Relaxed structures: Al5As3Sb2

One point defect at a time was put into Al5As3Sb2: As-on-Al antisite (site 5 of 5); As vacancy (site 2 of 3); Al-on-Sb antisite (site 2 of 2). The perfect cell has 40 atoms. Its lattice was held, and the atoms relaxed.

Al5As3Sb2 (R3m), relaxed in r2SCAN:
{"group": "R3m", "cell": {"a": 4.155, "c": 51.01}, "sites": [["Al", "3a", 0, 0, 0], ["Al", "3a", 0, 0, 0.1983], ["Al", "3a", 0, 0, 0.3966], ["Al", "3a", 0, 0, 0.6036], ["Al", "3a", 0, 0, 0.8018], ["As", "3a", 0, 0, 0.0484], ["As", "3a", 0, 0, 0.6518], ["As", "3a", 0, 0, 0.8501], ["Sb", "3a", 0, 0, 0.2505], ["Sb", "3a", 0, 0, 0.4488]]}

Al5As3Sb2 (R3m), relaxed in PBEsol:
{"group": "R3m", "cell": {"a": 4.148, "c": 50.906}, "sites": [["Al", "3a", 0, 0, 0], ["Al", "3a", 0, 0, 0.1983], ["Al", "3a", 0, 0, 0.3966], ["Al", "3a", 0, 0, 0.6036], ["Al", "3a", 0, 0, 0.8018], ["As", "3a", 0, 0, 0.0484], ["As", "3a", 0, 0, 0.6519], ["As", "3a", 0, 0, 0.8502], ["Sb", "3a", 0, 0, 0.2504], ["Sb", "3a", 0, 0, 0.4487]]}

A neutral As-on-Al antisite (site 5 of 5) in Al5As3Sb2 (R3m), 40-atom cell, relaxed in r2SCAN:
{"group": "R3m", "cell": {"a": 8.311, "c": 51.01}, "sites": [["Al", "3a", 0, 0, 0.3012], ["Al", "3a", 0, 0, 0.4999], ["Al", "3a", 0, 0, 0.6982], ["Al", "3a", 0, 0, 0.8972], ["Al", "9b", 0.0006, 0.5003, 0.1033], ["Al", "9b", 0.0007, 0.5003, 0.3017], ["Al", "9b", 0.0021, 0.5011, 0.5003], ["Al", "9b", 0.1669, 0.3338, 0.2296], ["Al", "9b", 0.1683, 0.3367, 0.0312], ["As", "3a", 0, 0, 0.1038], ["As", "3a", 0, 0, 0.4515], ["As", "3a", 0, 0, 0.65], ["As", "3a", 0, 0, 0.8492], ["As", "9b", 0, 0.5, 0.848], ["As", "9b", 0.0175, 0.5088, 0.4522], ["As", "9b", 0.167, 0.334, 0.9829], ["Sb", "3a", 0, 0, 0.0497], ["Sb", "3a", 0, 0, 0.2491], ["Sb", "9b", 0.0013, 0.5006, 0.2497], ["Sb", "9b", 0.1668, 0.3337, 0.3846]]}

A neutral As-on-Al antisite (site 5 of 5) in Al5As3Sb2 (R3m), 40-atom cell, relaxed in PBEsol:
{"group": "R3m", "cell": {"a": 8.296, "c": 50.906}, "sites": [["Al", "3a", 0, 0, 0.3012], ["Al", "3a", 0, 0, 0.4999], ["Al", "3a", 0, 0, 0.6982], ["Al", "3a", 0, 0, 0.8972], ["Al", "9b", 0.0007, 0.5003, 0.3017], ["Al", "9b", 0.0009, 0.5005, 0.1033], ["Al", "9b", 0.002, 0.501, 0.5003], ["Al", "9b", 0.1669, 0.3338, 0.2296], ["Al", "9b", 0.1683, 0.3365, 0.0312], ["As", "3a", 0, 0, 0.1038], ["As", "3a", 0, 0, 0.4515], ["As", "3a", 0, 0, 0.65], ["As", "3a", 0, 0, 0.8491], ["As", "9b", 0, 0.5, 0.848], ["As", "9b", 0.016, 0.508, 0.4521], ["As", "9b", 0.167, 0.3339, 0.9829], ["Sb", "3a", 0, 0, 0.0499], ["Sb", "3a", 0, 0, 0.2492], ["Sb", "9b", 0.0013, 0.5007, 0.2497], ["Sb", "9b", 0.1668, 0.3337, 0.3846]]}

A neutral As vacancy (site 2 of 3) in Al5As3Sb2 (R3m), 40-atom cell, relaxed in r2SCAN:
{"group": "R3m", "cell": {"a": 8.311, "c": 51.01}, "sites": [["Al", "3a", 0, 0, 0.178], ["Al", "3a", 0, 0, 0.3992], ["Al", "3a", 0, 0, 0.6035], ["Al", "3a", 0, 0, 0.8026], ["Al", "3a", 0, 0, 0.9982], ["Al", "9b", 0.0021, 0.5011, 0.0003], ["Al", "9b", 0.0103, 0.5052, 0.8064], ["Al", "9b", 0.1688, 0.3375, 0.7302], ["Al", "9b", 0.17, 0.3401, 0.9348], ["Al", "9b", 0.1702, 0.3404, 0.5323], ["As", "3a", 0, 0, 0.3502], ["As", "3a", 0, 0, 0.9488], ["As", "9b", 0.0014, 0.5007, 0.9517], ["As", "9b", 0.1676, 0.3352, 0.4843], ["As", "9b", 0.1679, 0.3358, 0.6816], ["Sb", "3a", 0, 0, 0.5513], ["Sb", "3a", 0, 0, 0.7498], ["Sb", "9b", 0.0048, 0.5024, 0.7528], ["Sb", "9b", 0.1815, 0.3631, 0.8816]]}

A neutral As vacancy (site 2 of 3) in Al5As3Sb2 (R3m), 40-atom cell, relaxed in PBEsol:
{"group": "R3m", "cell": {"a": 8.296, "c": 50.906}, "sites": [["Al", "3a", 0, 0, 0.1771], ["Al", "3a", 0, 0, 0.3997], ["Al", "3a", 0, 0, 0.6035], ["Al", "3a", 0, 0, 0.8027], ["Al", "3a", 0, 0, 0.9979], ["Al", "9b", 0.0026, 0.5013, 0.0004], ["Al", "9b", 0.0153, 0.5076, 0.8069], ["Al", "9b", 0.1692, 0.3383, 0.7302], ["Al", "9b", 0.1704, 0.3408, 0.9346], ["Al", "9b", 0.1709, 0.3419, 0.5324], ["As", "3a", 0, 0, 0.3505], ["As", "3a", 0, 0, 0.9483], ["As", "9b", 0.0015, 0.5008, 0.9517], ["As", "9b", 0.1672, 0.3344, 0.4842], ["As", "9b", 0.1681, 0.3362, 0.6815], ["Sb", "3a", 0, 0, 0.5512], ["Sb", "3a", 0, 0, 0.7497], ["Sb", "9b", 0.0055, 0.5028, 0.7532], ["Sb", "9b", 0.1838, 0.3675, 0.8814]]}

A neutral Al-on-Sb antisite (site 2 of 2) in Al5As3Sb2 (R3m), 40-atom cell, relaxed in r2SCAN:
{"group": "R3m", "cell": {"a": 8.311, "c": 51.01}, "sites": [["Al", "3a", 0, 0, 0.0542], ["Al", "3a", 0, 0, 0.1034], ["Al", "3a", 0, 0, 0.3012], ["Al", "3a", 0, 0, 0.4997], ["Al", "3a", 0, 0, 0.6986], ["Al", "3a", 0, 0, 0.8968], ["Al", "9b", 0.001, 0.5005, 0.3017], ["Al", "9b", 0.0022, 0.5011, 0.5001], ["Al", "9b", 0.0134, 0.5067, 0.6972], ["Al", "9b", 0.1669, 0.3337, 0.2292], ["Al", "9b", 0.1675, 0.335, 0.4372], ["As", "3a", 0, 0, 0.4515], ["As", "3a", 0, 0, 0.6502], ["As", "3a", 0, 0, 0.849], ["As", "9b", 0.0011, 0.5006, 0.4522], ["As", "9b", 0.1668, 0.3336, 0.1812], ["As", "9b", 0.1671, 0.3343, 0.9825], ["Sb", "3a", 0, 0, 0.2491], ["Sb", "9b", 0.0015, 0.5008, 0.2496], ["Sb", "9b", 0.0025, 0.5013, 0.0512]]}

A neutral Al-on-Sb antisite (site 2 of 2) in Al5As3Sb2 (R3m), 40-atom cell, relaxed in PBEsol:
{"group": "R3m", "cell": {"a": 8.296, "c": 50.906}, "sites": [["Al", "3a", 0, 0, 0.0545], ["Al", "3a", 0, 0, 0.1038], ["Al", "3a", 0, 0, 0.3012], ["Al", "3a", 0, 0, 0.4996], ["Al", "3a", 0, 0, 0.6988], ["Al", "3a", 0, 0, 0.8969], ["Al", "9b", 0.0014, 0.5007, 0.3017], ["Al", "9b", 0.0027, 0.5013, 0.5002], ["Al", "9b", 0.0155, 0.5078, 0.6972], ["Al", "9b", 0.1669, 0.3338, 0.2291], ["Al", "9b", 0.1674, 0.3348, 0.4371], ["As", "3a", 0, 0, 0.4514], ["As", "3a", 0, 0, 0.6503], ["As", "3a", 0, 0, 0.849], ["As", "9b", 0.0013, 0.5007, 0.4521], ["As", "9b", 0.1668, 0.3336, 0.1811], ["As", "9b", 0.1671, 0.3343, 0.9824], ["Sb", "3a", 0, 0, 0.2491], ["Sb", "9b", 0.002, 0.501, 0.2497], ["Sb", "9b", 0.0039, 0.5019, 0.0512]]}
